Relaxed structures: CoNi3Si4

In CoNi3Si4, every Ni atom was replaced by Ru, Pd or Pt. Each began in the structure of CoNi3Si4, and the atoms and the lattice relaxed within its symmetry.

CoNi3Si4 (Pm), relaxed in PBE (VASP):
{"group": "Pm", "cell": {"a": 5.223, "b": 3.234, "c": 5.73, "beta": 90.14}, "sites": [["Co", "1a", 0.0066, 0, 0.8092], ["Ni", "1a", 0.5081, 0, 0.6893], ["Ni", "1b", 0.4947, 0.5, 0.3087], ["Ni", "1b", 0.9936, 0.5, 0.1915], ["Si", "1a", 0.1784, 0, 0.4285], ["Si", "1a", 0.6845, 0, 0.0734], ["Si", "1b", 0.3105, 0.5, 0.9196], ["Si", "1b", 0.8236, 0.5, 0.5798]]}

CoRu3Si4 (Pm), spin-polarized, relaxed in PBE (VASP):
{"group": "Pm", "cell": {"a": 5.686, "b": 2.959, "c": 6.288, "beta": 90.04}, "sites": [["Co", "1a", 0.0085, 0, 0.7988], ["Ru", "1a", 0.5096, 0, 0.6951], ["Ru", "1b", 0.4913, 0.5, 0.3049], ["Ru", "1b", 0.9915, 0.5, 0.1966], ["Si", "1a", 0.1808, 0, 0.4506], ["Si", "1a", 0.6884, 0, 0.0481], ["Si", "1b", 0.3077, 0.5, 0.9437], ["Si", "1b", 0.8223, 0.5, 0.5621]]}

CoPd3Si4 (Pm), relaxed in PBE (VASP):
{"group": "Pm", "cell": {"a": 5.538, "b": 3.359, "c": 6.096, "beta": 90.34}, "sites": [["Co", "1a", 0.0051, 0, 0.8058], ["Pd", "1a", 0.5079, 0, 0.6917], ["Pd", "1b", 0.4998, 0.5, 0.3041], ["Pd", "1b", 0.9958, 0.5, 0.1894], ["Si", "1a", 0.1678, 0, 0.4448], ["Si", "1a", 0.6883, 0, 0.0608], ["Si", "1b", 0.297, 0.5, 0.9137], ["Si", "1b", 0.8383, 0.5, 0.5896]]}

CoRu3Si4 (Pm), held on the lattice of CoNi3Si4, relaxed in PBE (VASP):
{"group": "Pm", "cell": {"a": 5.221, "b": 3.236, "c": 5.729, "beta": 90.14}, "sites": [["Co", "1a", 0.0158, 0, 0.8048], ["Ru", "1a", 0.5175, 0, 0.6869], ["Ru", "1b", 0.4849, 0.5, 0.3102], ["Ru", "1b", 0.9831, 0.5, 0.1883], ["Si", "1a", 0.1636, 0, 0.4354], ["Si", "1a", 0.6758, 0, 0.0637], ["Si", "1b", 0.3153, 0.5, 0.9223], ["Si", "1b", 0.8441, 0.5, 0.5885]]}
